Relaxed structures: In3GaPAs3

A uniaxial stress strained In3GaPAs3 along [100]. Positive strain is tensile. Indices refer to the conventional cell of the ordered crystal (Pmm2). On the tetragonal axes of the simpler crystal in which P and As aren't told apart, [100] is of the type <100>. The atoms and the rest of the lattice relaxed, so that the only stress is the imposed one.

In3GaPAs3 (Pmm2), relaxed in LAK (VASP):
{"group": "Pmm2", "cell": {"a": 4.267, "b": 4.268, "c": 12.106}, "sites": [["As", "1a", 0, 0, 0.4999], ["As", "1a", 0, 0, 0.9908], ["As", "1d", 0.5, 0.5, 0.7636], ["Ga", "1b", 0, 0.5, 0.8773], ["In", "1b", 0, 0.5, 0.3687], ["In", "1c", 0.5, 0, 0.1229], ["In", "1c", 0.5, 0, 0.6311], ["P", "1d", 0.5, 0.5, 0.2458]]}

In3GaPAs3 (Pmm2), -1.5% uniaxial strain along [100], relaxed in PBEsol (VASP):
{"group": "Pmm2", "cell": {"a": 4.127, "b": 4.197, "c": 11.979}, "sites": [["As", "1a", 0, 0, 0.009], ["As", "1a", 0, 0, 0.4991], ["As", "1d", 0.5, 0.5, 0.2351], ["Ga", "1c", 0.5, 0, 0.1233], ["In", "1b", 0, 0.5, 0.3693], ["In", "1b", 0, 0.5, 0.8781], ["In", "1c", 0.5, 0, 0.6323], ["P", "1d", 0.5, 0.5, 0.7537]]}

In3GaPAs3 (Pmm2), -1.5% uniaxial strain along [100], relaxed in LAK (VASP):
{"group": "Pmm2", "cell": {"a": 4.204, "b": 4.265, "c": 12.198}, "sites": [["As", "1a", 0, 0, 0.0085], ["As", "1a", 0, 0, 0.4998], ["As", "1d", 0.5, 0.5, 0.2357], ["Ga", "1c", 0.5, 0, 0.1227], ["In", "1b", 0, 0.5, 0.3697], ["In", "1b", 0, 0.5, 0.8776], ["In", "1c", 0.5, 0, 0.6322], ["P", "1d", 0.5, 0.5, 0.7538]]}

In3GaPAs3 (Pmm2), -0.75% uniaxial strain along [100], relaxed in PBEsol (VASP):
{"group": "Pmm2", "cell": {"a": 4.158, "b": 4.196, "c": 11.933}, "sites": [["As", "1a", 0, 0, 0.0093], ["As", "1a", 0, 0, 0.4995], ["As", "1d", 0.5, 0.5, 0.2354], ["Ga", "1c", 0.5, 0, 0.123], ["In", "1b", 0, 0.5, 0.369], ["In", "1b", 0, 0.5, 0.8777], ["In", "1c", 0.5, 0, 0.632], ["P", "1d", 0.5, 0.5, 0.754]]}

In3GaPAs3 (Pmm2), -0.75% uniaxial strain along [100], relaxed in LAK (VASP):
{"group": "Pmm2", "cell": {"a": 4.236, "b": 4.266, "c": 12.151}, "sites": [["As", "1a", 0, 0, 0.0089], ["As", "1a", 0, 0, 0.5], ["As", "1d", 0.5, 0.5, 0.236], ["Ga", "1c", 0.5, 0, 0.1226], ["In", "1b", 0, 0.5, 0.3693], ["In", "1b", 0, 0.5, 0.8774], ["In", "1c", 0.5, 0, 0.6318], ["P", "1d", 0.5, 0.5, 0.7541]]}

In3GaPAs3 (Pmm2), +0.75% uniaxial strain along [100], relaxed in PBEsol (VASP):
{"group": "Pmm2", "cell": {"a": 4.188, "b": 4.221, "c": 11.85}, "sites": [["As", "1a", 0, 0, 0.4996], ["As", "1a", 0, 0, 0.9899], ["As", "1d", 0.5, 0.5, 0.7637], ["Ga", "1b", 0, 0.5, 0.8776], ["In", "1b", 0, 0.5, 0.3689], ["In", "1c", 0.5, 0, 0.1232], ["In", "1c", 0.5, 0, 0.6319], ["P", "1d", 0.5, 0.5, 0.2452]]}

In3GaPAs3 (Pmm2), +0.75% uniaxial strain along [100], relaxed in LAK (VASP):
{"group": "Pmm2", "cell": {"a": 4.268, "b": 4.3, "c": 12.063}, "sites": [["As", "1a", 0, 0, 0.4995], ["As", "1a", 0, 0, 0.9905], ["As", "1d", 0.5, 0.5, 0.7634], ["Ga", "1b", 0, 0.5, 0.8775], ["In", "1b", 0, 0.5, 0.3689], ["In", "1c", 0.5, 0, 0.1232], ["In", "1c", 0.5, 0, 0.6315], ["P", "1d", 0.5, 0.5, 0.2455]]}

In3GaPAs3 (Pmm2), +1.5% uniaxial strain along [100], relaxed in PBEsol (VASP):
{"group": "Pmm2", "cell": {"a": 4.187, "b": 4.253, "c": 11.805}, "sites": [["As", "1a", 0, 0, 0.4993], ["As", "1a", 0, 0, 0.9896], ["As", "1d", 0.5, 0.5, 0.7634], ["Ga", "1b", 0, 0.5, 0.8778], ["In", "1b", 0, 0.5, 0.3692], ["In", "1c", 0.5, 0, 0.1235], ["In", "1c", 0.5, 0, 0.6323], ["P", "1d", 0.5, 0.5, 0.2449]]}

In3GaPAs3 (Pmm2), +1.5% uniaxial strain along [100], relaxed in LAK (VASP):
{"group": "Pmm2", "cell": {"a": 4.268, "b": 4.332, "c": 12.018}, "sites": [["As", "1a", 0, 0, 0.4993], ["As", "1a", 0, 0, 0.9903], ["As", "1d", 0.5, 0.5, 0.7631], ["Ga", "1b", 0, 0.5, 0.8776], ["In", "1b", 0, 0.5, 0.3691], ["In", "1c", 0.5, 0, 0.1236], ["In", "1c", 0.5, 0, 0.6319], ["P", "1d", 0.5, 0.5, 0.2452]]}

In3GaPAs3 (Pmm2), +1.5% uniaxial strain along [100], other dimensions held, relaxed in PBEsol (VASP):
{"group": "Pmm2", "cell": {"a": 4.194, "b": 4.253, "c": 11.89}, "sites": [["As", "1a", 0, 0, 0.4993], ["As", "1a", 0, 0, 0.9898], ["As", "1d", 0.5, 0.5, 0.7634], ["Ga", "1b", 0, 0.5, 0.8778], ["In", "1b", 0, 0.5, 0.3691], ["In", "1c", 0.5, 0, 0.1235], ["In", "1c", 0.5, 0, 0.6321], ["P", "1d", 0.5, 0.5, 0.245]]}

In3GaPAs3 (Pmm2), +1.5% uniaxial strain along [100], other dimensions held, relaxed in LAK (VASP):
{"group": "Pmm2", "cell": {"a": 4.266, "b": 4.332, "c": 12.108}, "sites": [["As", "1a", 0, 0, 0.4993], ["As", "1a", 0, 0, 0.9903], ["As", "1d", 0.5, 0.5, 0.7631], ["Ga", "1b", 0, 0.5, 0.8777], ["In", "1b", 0, 0.5, 0.3692], ["In", "1c", 0.5, 0, 0.1234], ["In", "1c", 0.5, 0, 0.6318], ["P", "1d", 0.5, 0.5, 0.2452]]}
